Computed properties of CaMgSF2 (P4mm)

This crystal was derived from SrMgSF2 (P4mm) by replacing Sr by Ca.

Method
r2SCAN: meta-GGA DFT (VASP), gave the structure
HSE06: hybrid DFT (VASP), at the r2SCAN geometry

Computing times, on virtual CPUs of a shared Intel Xeon server
Method | k-points | One run
r2SCAN (VASP) | 6×6×5 | 96 s on 1 CPU
mTASK (VASP) | 6×6×5 | 7.9 min on 1 CPU
HSE06 (VASP) | 4×4×3 | 3.1 min on 1 CPU
RPA@r2SCAN (VASP) | n/a | 43 min on 8 CPUs
HSE06+BSE (VASP) | 10×10×7 | 34 min on 16 CPUs
One run is the wall time to compute the 5-atom cell from scratch, at fixed geometry with those k-points, plus any analysis of its bands, orbitals and charges, which differs between methods. The time of a method with +BSE in its name includes its semilocal bands and screening, but not the run whose gap it borrows. The RPA's time for a cell covers about twenty starts of its program, on the primitive cell and several k-meshes, which count as one run.

The formation energy's elemental references include the S8 molecule. For the thermal conductivity, force constants were fitted to randomly displaced supercells, with k-meshes of their own, for the phonons' Boltzmann equation with three-phonon, four-phonon and isotope scattering. The crystal is perfect, ordered and at its 0 K volume, and conduction and scattering by electrons are left out. With r2SCAN or PBEsol, half of about 90 measured crystals came within a fifth and nine in ten within a factor of 2, not counting the softest and most anharmonic, for which no value is given. Heat that tunnels between modes is added, by Wigner's formula. Where no program gave Born charges under r2SCAN, PBEsol's were used, which in eleven tests changed a value by up to 4%. A random alloy can conduct several times less than an ordered one, and tens of times less if its masses differ widely. A learned potential lacks long-range dipole forces, and is typically 10 to 25% from DFT.

Structure
The crystal is tetragonal (P4mm). Its primitive cell in JSON:
{"lattice_angstrom": [[3.7904, 0.0, 0.0], [0.0, 3.7904, 0.0], [0.0, 0.0, 5.5934]], "species": ["F", "F", "Mg", "S", "Ca"], "fractional": [[0.5, 0.0, 0.3039], [0.0, 0.5, 0.3039], [0.5, 0.5, 0.4093], [0.5, 0.5, 0.837], [0.0, 0.0, 0.0098]]}

Properties
Method | Band gap (eV) | Formation energy (eV/atom) | Volume per atom (Å³) | Mean lattice thermal conductivity at 300 K (W/(m K))
r2SCAN | 4.16 | −3.224 | 16.07 | 8.26
HSE06 | 4.77 | n/a | n/a | n/a

In r2SCAN the gap is direct; the valence edge is mainly S p; the conduction edge is mainly S s, Mg s and F s. In VASP, PBEsol gives a mean lattice thermal conductivity at 300 K of 6.82 W/(m K) (while in GPAW it gives 6.30 W/(m K)). The hybrid MN12-SX in the program VASP has no result, as it failed a test of convergence. Excitons were added by the Bethe-Salpeter equation (HSE06+BSE, in VASP), on PBEsol bands moved rigidly to the gap of HSE06. In tests, such excitons' binding energies lay up to 35% above those of published calculations. The ions are held still. In a polar crystal their screening weakens the real binding, at times severalfold if it is well under 1 eV. The equation's k-mesh and limited bands can put its refractive index 5% off, or 10% near the absorption edge. HSE06's gap is often 1 to 3 eV too narrow in a wide-gap crystal, and about 1 eV in a thin film, which puts the excitons too low by as much, and an index up to 15% too high. In HSE06+BSE, the lowest direct exciton's binding energy is 0.47 eV, the lowest bright exciton's energy is 4.29 eV and the mean refractive index at 589 nm is 1.98. The binding energy counts from the smallest direct gap, and that exciton is bright.

Stability
At 0 K, r2SCAN finds no imaginary vibration at the zone centre. The RPA's numerical error is about 5 meV per atom in a crystal with a clear gap and 15 in one without, or at times three times that, so it doesn't resolve smaller differences. In RPA@r2SCAN (VASP), at the r2SCAN geometry, this crystal's formation energy from the elements is −3.215 eV/atom.